Relaxed structures: Ta3MoN2

In Ta3MoN2, one N atom in 8 (next to 6 Ta) was replaced by C, P or S. All runs used one cell of 24 atoms, in which the atoms and the lattice relaxed.

Ta3MoN2 (P3m1), relaxed in GAM (VASP):
{"group": "P3m1", "cell": {"a": 3.07, "c": 9.67}, "sites": [["Mo", "1a", 0, 0, 0.1259], ["N", "1c", "2/3", "1/3", 0.0024], ["N", "1c", "2/3", "1/3", 0.4995], ["Ta", "1a", 0, 0, 0.6289], ["Ta", "1b", "1/3", "2/3", 0.3689], ["Ta", "1b", "1/3", "2/3", 0.8745]]}

Ta3MoN2 (P3m1), relaxed in HSEsol (our DFT code):
{"group": "P3m1", "cell": {"a": 3.051, "c": 9.493}, "sites": [["Mo", "1a", 0, 0, 0.1245], ["N", "1c", "2/3", "1/3", 0.0036], ["N", "1c", "2/3", "1/3", 0.4986], ["Ta", "1a", 0, 0, 0.6274], ["Ta", "1b", "1/3", "2/3", 0.3694], ["Ta", "1b", "1/3", "2/3", 0.8766]]}

Ta3MoN2 (P3m1), relaxed in HSE06 (our DFT code):
{"group": "P3m1", "cell": {"a": 3.067, "c": 9.553}, "sites": [["Mo", "1a", 0, 0, 0.1246], ["N", "1b", "1/3", "2/3", 0.0034], ["N", "1b", "1/3", "2/3", 0.4986], ["Ta", "1a", 0, 0, 0.6277], ["Ta", "1c", "2/3", "1/3", 0.3693], ["Ta", "1c", "2/3", "1/3", 0.8764]]}

C substituting for N (next to 6 Ta) in Ta3MoN2 (P3m1), 1 in 8, relaxed in r2SCAN (our DFT code):
{"group": "P3m1", "cell": {"a": 6.166, "c": 9.586}, "sites": [["C", "1a", 0, 0, 0.5015], ["Mo", "1b", "1/3", "2/3", 0.8752], ["Mo", "3d", 0.3357, 0.1678, 0.8736], ["N", "1a", 0, 0, 0.9972], ["N", "3d", 0.0007, 0.5003, 0.5015], ["N", "3d", 0.0007, 0.5004, 0.9981], ["Ta", "1b", "1/3", "2/3", 0.3707], ["Ta", "1c", "2/3", "1/3", 0.1221], ["Ta", "1c", "2/3", "1/3", 0.632], ["Ta", "3d", 0.1657, 0.3315, 0.6309], ["Ta", "3d", 0.1667, 0.3335, 0.1238], ["Ta", "3d", 0.3323, 0.1662, 0.3725]]}

C substituting for N (next to 6 Ta) in Ta3MoN2 (P3m1), 1 in 8, relaxed in PBEsol (our DFT code):
{"group": "P3m1", "cell": {"a": 6.162, "c": 9.478}, "sites": [["C", "1a", 0, 0, 0.5017], ["Mo", "1b", "1/3", "2/3", 0.877], ["Mo", "3d", 0.3345, 0.1672, 0.8757], ["N", "1a", 0, 0, 0.9964], ["N", "3d", 0.0002, 0.5001, 0.5017], ["N", "3d", 0.0004, 0.5002, 0.997], ["Ta", "1b", "1/3", "2/3", 0.3731], ["Ta", "1c", "2/3", "1/3", 0.1208], ["Ta", "1c", "2/3", "1/3", 0.6306], ["Ta", "3d", 0.1661, 0.3322, 0.6306], ["Ta", "3d", 0.1667, 0.3334, 0.1219], ["Ta", "3d", 0.3327, 0.1664, 0.3733]]}

C substituting for N (next to 6 Ta) in Ta3MoN2 (P3m1), 1 in 8, relaxed in GAM (VASP):
{"group": "P3m1", "cell": {"a": 6.158, "c": 9.631}, "sites": [["C", "1a", 0, 0, 0.5007], ["Mo", "1b", "1/3", "2/3", 0.8749], ["Mo", "3d", 0.3357, 0.1678, 0.8742], ["N", "1a", 0, 0, 0.9966], ["N", "3d", 0.0013, 0.5006, 0.9978], ["N", "3d", 0.0017, 0.5008, 0.5012], ["Ta", "1b", "1/3", "2/3", 0.3703], ["Ta", "1c", "2/3", "1/3", 0.1231], ["Ta", "1c", "2/3", "1/3", 0.6313], ["Ta", "3d", 0.1645, 0.329, 0.6299], ["Ta", "3d", 0.1666, 0.3333, 0.1247], ["Ta", "3d", 0.3304, 0.1652, 0.3731]]}

C substituting for N (next to 6 Ta) in Ta3MoN2 (P3m1), 1 in 8, relaxed in r2SCAN+SOC (our DFT code):
{"group": "P3m1", "cell": {"a": 6.162, "c": 9.589}, "sites": [["C", "1a", 0, 0, 0.5014], ["Mo", "1b", "1/3", "2/3", 0.8751], ["Mo", "3d", 0.3358, 0.1679, 0.8737], ["N", "1a", 0, 0, 0.9972], ["N", "3d", 0.0007, 0.5004, 0.5015], ["N", "3d", 0.0008, 0.5004, 0.9981], ["Ta", "1b", "1/3", "2/3", 0.3707], ["Ta", "1c", "2/3", "1/3", 0.1222], ["Ta", "1c", "2/3", "1/3", 0.6318], ["Ta", "3d", 0.1657, 0.3314, 0.6307], ["Ta", "3d", 0.1667, 0.3335, 0.124], ["Ta", "3d", 0.3323, 0.1661, 0.3725]]}

C substituting for N (next to 6 Ta) in Ta3MoN2 (P3m1), 1 in 8, relaxed in HSEsol (our DFT code):
{"group": "P3m1", "cell": {"a": 6.136, "c": 9.447}, "sites": [["C", "1a", 0, 0, 0.5019], ["Mo", "1b", "1/3", "2/3", 0.8772], ["Mo", "3d", 0.3363, 0.1681, 0.8761], ["N", "1a", 0, 0, 0.9956], ["N", "3d", 0.0006, 0.5003, 0.5021], ["N", "3d", 0.0009, 0.5005, 0.9966], ["Ta", "1b", "1/3", "2/3", 0.3728], ["Ta", "1c", "2/3", "1/3", 0.12], ["Ta", "1c", "2/3", "1/3", 0.631], ["Ta", "3d", 0.1659, 0.3319, 0.6304], ["Ta", "3d", 0.1667, 0.3334, 0.1215], ["Ta", "3d", 0.3328, 0.1664, 0.3737]]}

C substituting for N (next to 6 Ta) in Ta3MoN2 (P3m1), 1 in 8, relaxed in HSE06 (our DFT code):
{"group": "P3m1", "cell": {"a": 6.166, "c": 9.507}, "sites": [["C", "1a", 0, 0, 0.5018], ["Mo", "1b", "1/3", "2/3", 0.8769], ["Mo", "3d", 0.337, 0.1685, 0.8757], ["N", "1a", 0, 0, 0.9958], ["N", "3d", 0.0008, 0.5004, 0.5022], ["N", "3d", 0.0011, 0.5006, 0.9969], ["Ta", "1b", "1/3", "2/3", 0.3722], ["Ta", "1c", "2/3", "1/3", 0.1201], ["Ta", "1c", "2/3", "1/3", 0.6315], ["Ta", "3d", 0.1657, 0.3315, 0.6305], ["Ta", "3d", 0.1667, 0.3335, 0.1217], ["Ta", "3d", 0.3325, 0.1662, 0.3736]]}

P substituting for N (next to 6 Ta) in Ta3MoN2 (P3m1), 1 in 8, relaxed in r2SCAN (VASP) (doubtful):
{"group": "P3m1", "cell": {"a": 6.27, "c": 9.615}, "sites": [["Mo", "1b", "1/3", "2/3", 0.8652], ["Mo", "3d", 0.3434, 0.1717, 0.8799], ["N", "1a", 0, 0, 0.9991], ["N", "3d", 0.0124, 0.5062, 0.999], ["N", "3d", 0.501, 0.0021, 0.5018], ["P", "1a", 0, 0, 0.5006], ["Ta", "1b", "1/3", "2/3", 0.3728], ["Ta", "1c", "2/3", "1/3", 0.1115], ["Ta", "1c", "2/3", "1/3", 0.6352], ["Ta", "3d", 0.1671, 0.3342, 0.1218], ["Ta", "3d", 0.1756, 0.3512, 0.6387], ["Ta", "3d", 0.3524, 0.1762, 0.3641]]}

P substituting for N (next to 6 Ta) in Ta3MoN2 (P3m1), 1 in 8, relaxed in PBEsol (our DFT code):
{"group": "P3m1", "cell": {"a": 6.243, "c": 9.529}, "sites": [["Mo", "1b", "1/3", "2/3", 0.8795], ["Mo", "3d", 0.3352, 0.1676, 0.879], ["N", "1a", 0, 0, 0.9967], ["N", "3d", 0.0009, 0.5005, 0.9973], ["N", "3d", 0.5009, 0.0017, 0.5008], ["P", "1a", 0, 0, 0.5032], ["Ta", "1b", "1/3", "2/3", 0.374], ["Ta", "1c", "2/3", "1/3", 0.1172], ["Ta", "1c", "2/3", "1/3", 0.6303], ["Ta", "3d", 0.167, 0.3339, 0.1196], ["Ta", "3d", 0.1777, 0.3554, 0.6381], ["Ta", "3d", 0.3515, 0.1757, 0.3649]]}

P substituting for N (next to 6 Ta) in Ta3MoN2 (P3m1), 1 in 8, relaxed in GAM (VASP):
{"group": "P3m1", "cell": {"a": 6.226, "c": 9.698}, "sites": [["Mo", "1b", "1/3", "2/3", 0.8779], ["Mo", "3d", 0.3357, 0.1678, 0.878], ["N", "1a", 0, 0, 0.9971], ["N", "3d", 0.0031, 0.5016, 0.9983], ["N", "3d", 0.5014, 0.0028, 0.5001], ["P", "1a", 0, 0, 0.5023], ["Ta", "1b", "1/3", "2/3", 0.3726], ["Ta", "1c", "2/3", "1/3", 0.118], ["Ta", "1c", "2/3", "1/3", 0.6313], ["Ta", "3d", 0.1669, 0.3339, 0.1224], ["Ta", "3d", 0.1744, 0.3489, 0.6377], ["Ta", "3d", 0.346, 0.173, 0.3637]]}

P substituting for N (next to 6 Ta) in Ta3MoN2 (P3m1), 1 in 8, relaxed in r2SCAN+SOC (our DFT code):
{"group": "P3m1", "cell": {"a": 6.262, "c": 9.602}, "sites": [["Mo", "1b", "1/3", "2/3", 0.8648], ["Mo", "3d", 0.3424, 0.1712, 0.8806], ["N", "1a", 0, 0, 0.999], ["N", "3d", 0.0129, 0.5064, 0.999], ["N", "3d", 0.5011, 0.0023, 0.5017], ["P", "1a", 0, 0, 0.5006], ["Ta", "1b", "1/3", "2/3", 0.3735], ["Ta", "1c", "2/3", "1/3", 0.1112], ["Ta", "1c", "2/3", "1/3", 0.6342], ["Ta", "3d", 0.1671, 0.3341, 0.1217], ["Ta", "3d", 0.1758, 0.3517, 0.6383], ["Ta", "3d", 0.3526, 0.1763, 0.3642]]}

P substituting for N (next to 6 Ta) in Ta3MoN2 (P3m1), 1 in 8, relaxed in HSE06 (our DFT code):
{"group": "P3m1", "cell": {"a": 6.276, "c": 9.507}, "sites": [["Mo", "1b", "1/3", "2/3", 0.8629], ["Mo", "3d", 0.3438, 0.1719, 0.8828], ["N", "1a", 0, 0, 0.9988], ["N", "3d", 0.0138, 0.5069, 0.9973], ["N", "3d", 0.5013, 0.0026, 0.5027], ["P", "1a", 0, 0, 0.5006], ["Ta", "1b", "1/3", "2/3", 0.3762], ["Ta", "1c", "2/3", "1/3", 0.1084], ["Ta", "1c", "2/3", "1/3", 0.6348], ["Ta", "3d", 0.1671, 0.3343, 0.1195], ["Ta", "3d", 0.1759, 0.3519, 0.6374], ["Ta", "3d", 0.3534, 0.1767, 0.3665]]}

S substituting for N (next to 6 Ta) in Ta3MoN2 (P3m1), 1 in 8, relaxed in r2SCAN (our DFT code):
{"group": "P3m1", "cell": {"a": 6.209, "c": 9.73}, "sites": [["Mo", "1b", "1/3", "2/3", 0.8847], ["Mo", "3d", 0.3314, 0.1657, 0.8772], ["N", "1a", 0, 0, 0.9985], ["N", "3d", 0.5016, 0.0032, 0.4983], ["N", "3d", 0.5018, 0.0035, 0.9985], ["S", "1a", 0, 0, 0.5059], ["Ta", "1b", "1/3", "2/3", 0.3707], ["Ta", "1c", "2/3", "1/3", 0.1211], ["Ta", "1c", "2/3", "1/3", 0.631], ["Ta", "3d", 0.1668, 0.3336, 0.1212], ["Ta", "3d", 0.1809, 0.3618, 0.6407], ["Ta", "3d", 0.3497, 0.1748, 0.3603]]}

S substituting for N (next to 6 Ta) in Ta3MoN2 (P3m1), 1 in 8, relaxed in PBEsol (our DFT code):
{"group": "P3m1", "cell": {"a": 6.211, "c": 9.584}, "sites": [["Mo", "1b", "1/3", "2/3", 0.8816], ["Mo", "3d", 0.333, 0.1665, 0.8785], ["N", "1a", 0, 0, 0.9971], ["N", "3d", 0.5005, 0.001, 0.9971], ["N", "3d", 0.5009, 0.0019, 0.4998], ["S", "1a", 0, 0, 0.5047], ["Ta", "1b", "1/3", "2/3", 0.373], ["Ta", "1c", "2/3", "1/3", 0.1194], ["Ta", "1c", "2/3", "1/3", 0.63], ["Ta", "3d", 0.1668, 0.3337, 0.1203], ["Ta", "3d", 0.1791, 0.3583, 0.6391], ["Ta", "3d", 0.3507, 0.1754, 0.3632]]}

S substituting for N (next to 6 Ta) in Ta3MoN2 (P3m1), 1 in 8, relaxed in GAM (VASP):
{"group": "P3m1", "cell": {"a": 6.189, "c": 9.808}, "sites": [["Mo", "1b", "1/3", "2/3", 0.8844], ["Mo", "3d", 0.3308, 0.1654, 0.8776], ["N", "1a", 0, 0, 0.9988], ["N", "3d", 0.5018, 0.0036, 0.4984], ["N", "3d", 0.5019, 0.0038, 0.9979], ["S", "1a", 0, 0, 0.5046], ["Ta", "1b", "1/3", "2/3", 0.371], ["Ta", "1c", "2/3", "1/3", 0.1205], ["Ta", "1c", "2/3", "1/3", 0.6314], ["Ta", "3d", 0.1671, 0.3343, 0.122], ["Ta", "3d", 0.178, 0.356, 0.6408], ["Ta", "3d", 0.3471, 0.1736, 0.3598]]}

S substituting for N (next to 6 Ta) in Ta3MoN2 (P3m1), 1 in 8, relaxed in r2SCAN+SOC (our DFT code):
{"group": "P3m1", "cell": {"a": 6.202, "c": 9.744}, "sites": [["Mo", "1b", "1/3", "2/3", 0.885], ["Mo", "3d", 0.3315, 0.1658, 0.877], ["N", "1a", 0, 0, 0.9986], ["N", "3d", 0.5017, 0.0034, 0.4982], ["N", "3d", 0.502, 0.0039, 0.9985], ["S", "1a", 0, 0, 0.506], ["Ta", "1b", "1/3", "2/3", 0.3707], ["Ta", "1c", "2/3", "1/3", 0.1211], ["Ta", "1c", "2/3", "1/3", 0.631], ["Ta", "3d", 0.1669, 0.3337, 0.1212], ["Ta", "3d", 0.1812, 0.3625, 0.6411], ["Ta", "3d", 0.3496, 0.1748, 0.36]]}

S substituting for N (next to 6 Ta) in Ta3MoN2 (P3m1), 1 in 8, relaxed in HSEsol (our DFT code):
{"group": "P3m1", "cell": {"a": 6.17, "c": 9.598}, "sites": [["Mo", "1b", "1/3", "2/3", 0.8856], ["Mo", "3d", 0.3314, 0.1657, 0.8789], ["N", "1a", 0, 0, 0.9968], ["N", "3d", 0.501, 0.0021, 0.4989], ["N", "3d", 0.502, 0.0041, 0.997], ["S", "1a", 0, 0, 0.5061], ["Ta", "1b", "1/3", "2/3", 0.3725], ["Ta", "1c", "2/3", "1/3", 0.1211], ["Ta", "1c", "2/3", "1/3", 0.629], ["Ta", "3d", 0.1669, 0.3338, 0.1196], ["Ta", "3d", 0.1803, 0.3606, 0.6396], ["Ta", "3d", 0.3493, 0.1747, 0.3623]]}

S substituting for N (next to 6 Ta) in Ta3MoN2 (P3m1), 1 in 8, relaxed in HSE06 (our DFT code):
{"group": "P3m1", "cell": {"a": 6.198, "c": 9.676}, "sites": [["Mo", "1b", "1/3", "2/3", 0.8866], ["Mo", "3d", 0.3309, 0.1655, 0.8788], ["N", "1a", 0, 0, 0.9971], ["N", "3d", 0.5012, 0.0024, 0.4985], ["N", "3d", 0.5023, 0.0046, 0.9974], ["S", "1a", 0, 0, 0.5064], ["Ta", "1b", "1/3", "2/3", 0.372], ["Ta", "1c", "2/3", "1/3", 0.1213], ["Ta", "1c", "2/3", "1/3", 0.629], ["Ta", "3d", 0.1669, 0.3337, 0.1196], ["Ta", "3d", 0.1809, 0.3618, 0.6403], ["Ta", "3d", 0.3492, 0.1746, 0.3614]]}
